Relaxed structures: Mg3Pt7

The outermost plane of Mg on both faces of a (100) film of Mg3Pt7 was replaced by Zn, Cd or In. The film has 20 atoms in its cell. They relaxed, at the in-plane lattice that an earlier step gave it.

A (100) film of Mg3Pt7, about 14 Å thick ({110} on the underlying cubic axes), relaxed in PBEsol:
20
Lattice="3.9368 0 0 0 5.5291 0 0 0 25.5246" pbc="T T F"
Mg 1.968 4.312 6.546
Pt 1.968 1.55 6.734
Pt 0 0.16 7.85
Pt 0 2.949 7.868
Mg 1.968 1.564 9.348
Pt 1.968 4.348 9.284
Pt 0 0.197 10.72
Pt 0 2.957 10.677
Mg 1.968 4.332 11.989
Pt 1.968 1.601 12.092
Pt 0 3.049 13.433
Mg 0 0.318 13.536
Pt 1.968 1.693 14.847
Pt 1.968 4.453 14.804
Pt 0 0.302 16.241
Mg 0 3.086 16.176
Pt 1.968 1.701 17.657
Pt 1.968 4.49 17.674
Pt 0 3.1 18.791
Mg 0 0.338 18.978

A (100) film of Mg3Pt7, about 14 Å thick ({110} on the underlying cubic axes), with Zn for the outermost Mg, relaxed in PBEsol:
20
Lattice="3.9368 0 0 0 5.5291 0 0 0 25.4324" pbc="T T F"
Zn 1.968 4.306 6.621
Pt 1.968 1.549 6.694
Pt 0 0.128 7.793
Pt 0 2.974 7.811
Mg 1.968 1.561 9.284
Pt 1.968 4.344 9.255
Pt 0 2.953 10.633
Pt 0 0.198 10.679
Mg 1.968 4.333 11.947
Pt 1.968 1.606 12.042
Pt 0 3.044 13.39
Mg 0 0.317 13.486
Pt 1.968 1.697 14.799
Pt 1.968 4.452 14.754
Mg 0 3.089 16.149
Pt 0 0.306 16.177
Pt 1.968 1.676 17.621
Pt 1.968 4.522 17.64
Pt 0 3.101 18.739
Zn 0 0.344 18.812

A (100) film of Mg3Pt7, about 14 Å thick ({110} on the underlying cubic axes), with Cd for the outermost Mg, relaxed in PBEsol:
20
Lattice="3.9368 0 0 0 5.5291 0 0 0 25.4324" pbc="T T F"
Cd 1.968 4.304 6.292
Pt 1.968 1.543 6.678
Pt 0 0.138 7.833
Pt 0 2.956 7.848
Pt 1.968 4.338 9.239
Mg 1.968 1.556 9.285
Pt 0 2.95 10.635
Pt 0 0.198 10.678
Mg 1.968 4.333 11.937
Pt 1.968 1.602 12.046
Pt 0 3.048 13.387
Mg 0 0.317 13.496
Pt 1.968 1.7 14.797
Pt 1.968 4.452 14.755
Mg 0 3.094 16.147
Pt 0 0.312 16.193
Pt 1.968 1.694 17.584
Pt 1.968 4.512 17.599
Pt 0 3.107 18.755
Cd 0 0.345 19.141

A (100) film of Mg3Pt7, about 14 Å thick ({110} on the underlying cubic axes), with In for the outermost Mg, relaxed in PBEsol:
20
Lattice="3.9368 0 0 0 5.5291 0 0 0 25.4324" pbc="T T F"
In 1.968 4.3 6.356
Pt 1.968 1.535 6.636
Pt 0 0.15 7.823
Pt 0 2.941 7.836
Pt 1.968 4.341 9.249
Mg 1.968 1.558 9.285
Pt 0 2.957 10.629
Pt 0 0.198 10.671
Mg 1.968 4.335 11.947
Pt 1.968 1.604 12.053
Pt 0 3.046 13.379
Mg 0 0.315 13.485
Pt 1.968 1.693 14.803
Pt 1.968 4.452 14.761
Mg 0 3.091 16.148
Pt 0 0.309 16.184
Pt 1.968 1.709 17.596
Pt 1.968 4.5 17.609
Pt 0 3.115 18.796
In 0 0.35 19.077
